Relaxed structures: Ga2Se3

The amount of Ni in Ga2Se3 was varied, by putting it in place of one Ga atom (site 2 of 2) in cells of 30 and 10 atoms. In each cell the atoms and the lattice relaxed.

Ni substituting for Ga (site 2 of 2) in Ga2Se3 (Cc), 8.33% Ni, spin-polarized, relaxed in r2SCAN:
30
Lattice="-1.2393 -5.8546 -6.304 -1.2476 5.886 -6.3314 8.8242 0.0086 -6.3574" pbc="T T T"
Ga 5.272 -0.965 -15.822
Se 3.938 0.969 -15.11
Ga 4.032 -2.936 -12.675
Ga 4.231 1.026 -12.668
Ga 7.426 2.932 -12.703
Se 6.393 -2.822 -11.981
Se 3.03 3.053 -11.971
Se 6.249 4.954 -11.954
Se 2.896 -0.897 -11.934
Se 6.431 0.965 -11.875
Se -0.312 1.005 -11.781
Ni -0.408 -2.942 -9.541
Ga 6.337 -2.878 -9.526
Ga 3.155 -1.001 -9.486
Ga 2.959 2.982 -9.522
Se 1.872 -2.967 -8.806
Se 1.833 0.946 -8.764
Se -1.378 2.873 -8.803
Se 5.327 2.855 -8.826
Se -1.327 -1.047 -8.677
Se 5.341 -0.951 -8.64
Se 1.985 4.919 -8.629
Ga 1.913 -2.949 -6.37
Ga -1.235 -4.868 -6.318
Ga 2.109 1.045 -6.32
Se 0.793 -0.902 -5.598
Se 0.931 3.069 -5.613
Se 4.29 0.992 -5.476
Ga 1.055 -0.963 -3.159
Se -0.25 0.97 -2.432

Ni substituting for Ga (site 2 of 2) in Ga2Se3 (Cc), 8.33% Ni, spin-polarized, relaxed in PBEsol:
30
Lattice="-1.2101 -5.7491 -6.2173 -1.2193 5.7898 -6.2533 8.7343 0.0124 -6.2969" pbc="T T T"
Ga 5.26 -0.934 -15.631
Se 3.853 0.967 -14.952
Ga 7.39 2.882 -12.554
Ga 4.026 -2.879 -12.527
Ga 4.205 1.028 -12.523
Se 6.381 -2.691 -11.863
Se 3.053 3.087 -11.851
Se 2.828 -0.869 -11.811
Se 6.144 4.874 -11.843
Se 6.404 0.903 -11.713
Se -0.266 0.95 -11.607
Ni -0.379 -2.869 -9.392
Ga 6.297 -2.822 -9.415
Ga 3.141 -0.984 -9.373
Ga 2.955 2.946 -9.408
Se 5.32 2.741 -8.756
Se 1.875 -2.978 -8.741
Se 1.772 0.934 -8.677
Se -1.303 2.74 -8.711
Se -1.265 -0.988 -8.504
Se 5.328 -0.878 -8.504
Se 1.989 4.878 -8.471
Ga -1.216 -4.776 -6.252
Ga 1.916 -2.906 -6.307
Ga 2.088 1.047 -6.238
Se 0.741 -0.886 -5.553
Se 0.964 3.086 -5.51
Se 4.271 0.942 -5.376
Ga 1.037 -0.955 -3.121
Se -0.294 0.972 -2.447

Ni substituting for Ga (site 2 of 2) in Ga2Se3 (Cc), 25% Ni, relaxed in r2SCAN:
10
Lattice="2.1105 -0.1384 -6.22 -6.697 -0.0818 0.0299 3.4181 5.8028 0.137" pbc="T T T"
Se 0.968 2.829 -5.44
Se 4.232 4.761 -5.402
Se -2.401 0.704 -5.292
Ni 0.847 2.895 -3.103
Ga -2.224 4.669 -2.944
Se -0.223 0.967 -2.479
Se -3.6 2.749 -2.365
Se -0.047 4.602 -1.975
Ga 0.042 1.004 -0.053
Ga -3.467 2.768 0.061

Ni substituting for Ga (site 2 of 2) in Ga2Se3 (Cc), 25% Ni, relaxed in PBEsol:
10
Lattice="2.0939 -0.0924 -6.1089 -6.6262 -0.0514 0.0354 3.3571 5.656 0.0834" pbc="T T T"
Se 0.988 2.932 -5.368
Se 4.111 4.685 -5.375
Se -2.361 0.716 -5.153
Ni 0.854 2.853 -3.058
Ga -2.23 4.572 -2.914
Se -0.288 0.968 -2.464
Se -3.546 2.582 -2.406
Se -0.052 4.546 -1.925
Ga 0.031 1.013 -0.055
Ga -3.417 2.717 0.017
